TiAlC2 (P-6m2)

TiAlC2 was derived from WAlC2 (P3m1; itself made from WN by substitution) by replacing W by Ti.

r2SCAN: meta-GGA DFT (our DFT code), gave the structure
HSE06: hybrid DFT (our DFT code), relaxed for itself

Computing times, on virtual CPUs of a shared Intel Xeon server
Method | k-points | One run
r2SCAN (our DFT code) | 13×13×7 | 64 s on 1 CPU
LAK (VASP) | 13×13×7 | not given
HSE06 (our DFT code) | 11×11×6 | 87 s on 2 CPUs
RPA@r2SCAN (VASP) | n/a | not given
PBEsol+DMFT (w2dynamics) | 20×20×14 | not given
One run is the wall time to compute the 4-atom cell from scratch, at fixed geometry with those k-points, plus any analysis of its bands, orbitals and charges, which differs between methods. The RPA's time for a cell covers about twenty starts of its program, on the primitive cell and several k-meshes, which count as one run. DMFT's k-points and times are for primitive cells, which can have fewer atoms, and one run covers its bands and all the iterations of its loop.

The cell's proportions changed by 34% as it relaxed. The formation energy's elemental references include diamond-cubic C. The plasma energy is the unscreened one, from the bands' slopes on the Fermi surface, which was sampled on a fine grid of its own, and not on the k-mesh. It is not the plasmon's energy, which is shifted by transitions between bands. Among metals that have been measured, Drude fits to optical data mostly come within 10% of such values for simple and noble metals. They are up to about 40% lower for transition metals and their compounds, and lower still for strongly correlated ones. The mean over directions is a root mean square, and can be far from the value in any one direction: here the values in the basal plane and along c differ by a factor of up to 1.8. The resistivity is only the part that phonons cause in a perfect, ordered crystal, by the Boltzmann equation with harmonic phonons and no thermal expansion. In tests, half of 74 compounds measured 1.1 to 2 times r2SCAN's value, or 1.2 to 2.1 times PBEsol's, in part from their defects. A quarter measured more, carbides often several times as much, and a few about a third less than was computed. With a mean free path under about 3 nm a real metal's resistivity begins to saturate. That is left out, and may be why PBEsol puts titanium's and vanadium's about 25% high. Vanadium's is 60% high in r2SCAN, which makes its coupling too strong. The mean over directions is the inverse of the mean conductivity, and is near a polycrystal's value. HSE06 tends to make a metal's bands too wide and its moments too large, so a GGA is often nearer to measurement.

Formation energy (eV/atom): r2SCAN gives −0.153, HSE06 gives −0.028
Volume per atom (Å³): r2SCAN gives 11.74, HSE06 gives 11.66
Resistivity from phonons at 300 K (mean over directions), in μΩ cm: r2SCAN gives 47.4
Drude plasma energy (mean over directions), in eV: r2SCAN gives 4.67

It has no band gap in r2SCAN, and the states at the Fermi level are mainly C p. It has none in HSE06 either. Dynamical mean-field theory (PBEsol+DMFT in w2dynamics; U = 3.7 eV and J = 0.57 eV on Ti d) describes the paramagnet at 600 K. Such results depend on U and J. The paramagnet is a Fermi liquid. It has a mass enhancement of 1.0 and no large unscreened d moment.

At 0 K, r2SCAN finds no imaginary vibration in a supercell of 192 atoms. The RPA's numerical error is about 5 meV per atom in a crystal with a clear gap and 15 in one without, or at times three times that, so it doesn't resolve smaller differences. In RPA@r2SCAN (VASP), at the r2SCAN geometry, this crystal's formation energy from the elements is −0.038 eV/atom.

The crystal is hexagonal (P-6m2). Its primitive cell in extended XYZ format, in Å:
4
Lattice="3.5528 0 0 -1.7764 3.0768 0 0 0 4.2957" pbc="T T T"
C 0 2.051 4.027
C 1.776 1.026 1.879
Al 1.776 1.026 4.027
Ti 0 2.051 1.879